Relaxed structures: ZrTaN3

Films of ZrTaN3 were cut with (001) or (100) faces. Each has the bulk's composition, and bare surfaces. Indices refer to the conventional cell of the ordered crystal (Pnma). The in-plane lattice was held at the bulk's, and all atoms relaxed.

ZrTaN3 (Pnma), relaxed in r2SCAN+rVV10+SOC:
{"group": "Pnma", "cell": {"a": 5.721, "b": 3.09, "c": 12.05}, "sites": [["N", "4c", 0.0303, 0.25, 0.6004], ["N", "4c", 0.1283, 0.75, 0.9382], ["N", "4c", 0.1438, 0.25, 0.2149], ["Ta", "4c", 0.2441, 0.75, 0.5497], ["Zr", "4c", 0.1569, 0.25, 0.7975]]}

The (001) surface of ZrTaN3 (Pnma), 12.0 Å film, relaxed in HSE06:
20
Lattice="5.7107 0 0 0 3.0862 0 0 0 24.109" pbc="T T F"
N 0.02 2.315 6.197
Zr 1.315 0.772 6.766
N 3.364 0.772 7.171
Ta 4.517 2.315 7.815
N 0.926 2.315 8.38
N 4.732 0.772 9.462
Ta 1.149 0.772 9.881
N 2.249 2.315 10.569
Zr 4.294 2.315 11.304
N 0.276 0.772 11.642
N 3.132 0.772 12.467
Zr 1.439 2.315 12.805
N 5.105 2.315 13.54
Ta 4.004 0.772 14.228
N 1.877 0.772 14.647
N 3.782 2.315 15.729
Ta 1.662 2.315 16.294
N 0.509 0.772 16.938
Zr 4.17 0.772 17.343
N 2.876 2.315 17.912

The (001) surface of ZrTaN3 (Pnma), 12.0 Å film, relaxed in PBEsol:
20
Lattice="5.7065 0 0 0 3.0826 0 0 0 24.109" pbc="T T F"
N 5.69 2.312 6.228
Zr 1.296 0.771 6.798
N 3.336 0.771 7.21
Ta 4.5 2.312 7.857
N 0.924 2.312 8.398
N 4.727 0.771 9.485
Ta 1.162 0.771 9.883
N 2.279 2.312 10.571
Zr 4.326 2.312 11.304
N 0.292 0.771 11.65
N 3.145 0.771 12.459
Zr 1.472 2.312 12.805
N 5.133 2.312 13.538
Ta 4.015 0.771 14.226
N 1.874 0.771 14.624
N 3.777 2.312 15.711
Ta 1.647 2.312 16.252
N 0.483 0.771 16.899
Zr 4.149 0.771 17.311
N 2.837 2.312 17.881

The (001) surface of ZrTaN3 (Pnma), 12.0 Å film, relaxed in r2SCAN:
20
Lattice="5.7352 0 0 0 3.0948 0 0 0 24.109" pbc="T T F"
N 0.021 2.321 6.173
Zr 1.327 0.774 6.748
N 3.387 0.774 7.148
Ta 4.54 2.321 7.794
N 0.932 2.321 8.368
N 4.748 0.774 9.448
Ta 1.147 0.774 9.871
N 2.256 2.321 10.56
Zr 4.309 2.321 11.295
N 0.273 0.774 11.638
N 3.141 0.774 12.471
Zr 1.441 2.321 12.814
N 5.123 2.321 13.549
Ta 4.015 0.774 14.238
N 1.88 0.774 14.661
N 3.8 2.321 15.741
Ta 1.673 2.321 16.315
N 0.519 0.774 16.961
Zr 4.195 0.774 17.361
N 2.889 2.321 17.936

The (001) surface of ZrTaN3 (Pnma), 12.0 Å film, relaxed in r2SCAN+rVV10+SOC:
20
Lattice="5.7206 0 0 0 3.0898 0 0 0 24.109" pbc="T T F"
N 5.716 2.317 6.192
Zr 1.306 0.772 6.76
N 3.359 0.772 7.182
Ta 4.515 2.317 7.823
N 0.922 2.317 8.378
N 4.739 0.772 9.467
Ta 1.161 0.772 9.873
N 2.272 2.317 10.552
Zr 4.319 2.317 11.297
N 0.293 0.772 11.641
N 3.153 0.772 12.468
Zr 1.459 2.317 12.812
N 5.133 2.317 13.557
Ta 4.021 0.772 14.236
N 1.878 0.772 14.642
N 3.783 2.317 15.731
Ta 1.655 2.317 16.286
N 0.499 0.772 16.927
Zr 4.167 0.772 17.349
N 2.856 2.317 17.917

The (100) surface of ZrTaN3 (Pnma), 11.4 Å film, relaxed in r2SCAN+rVV10+SOC:
40
Lattice="3.0898 0 0 0 12.0504 0 0 0 24.1235" pbc="T T F"
N 0.772 7.59 6.715
N 0.772 2.31 7.066
N 2.317 11.261 7.076
Zr 0.772 9.674 7.414
Ta 2.317 6.784 7.721
Ta 0.772 0.571 7.865
Zr 2.317 3.405 8.045
N 0.772 5.181 7.991
N 2.317 8.687 8.565
N 2.317 1.15 9.072
N 0.772 10.764 9.499
N 0.772 3.415 9.842
N 2.317 6.638 9.874
Zr 0.772 8.412 10.229
Ta 0.772 5.276 10.531
Ta 2.317 11.395 10.663
Zr 2.317 2.421 11.054
N 0.772 0.746 11.318
N 2.317 9.408 11.358
N 2.317 4.745 11.772
N 0.772 7.306 12.352
N 0.772 2.643 12.766
N 2.317 11.304 12.805
Zr 0.772 9.629 13.069
Ta 0.772 0.655 13.46
Ta 2.317 6.774 13.592
Zr 2.317 3.638 13.894
N 0.772 5.412 14.249
N 2.317 8.636 14.281
N 2.317 1.286 14.625
N 0.772 10.901 15.051
N 0.772 3.363 15.558
N 2.317 6.87 16.132
Zr 0.772 8.645 16.079
Ta 2.317 11.479 16.259
Ta 0.772 5.267 16.402
Zr 2.317 2.376 16.71
N 0.772 0.79 17.047
N 2.317 9.741 17.058
N 2.317 4.46 17.408
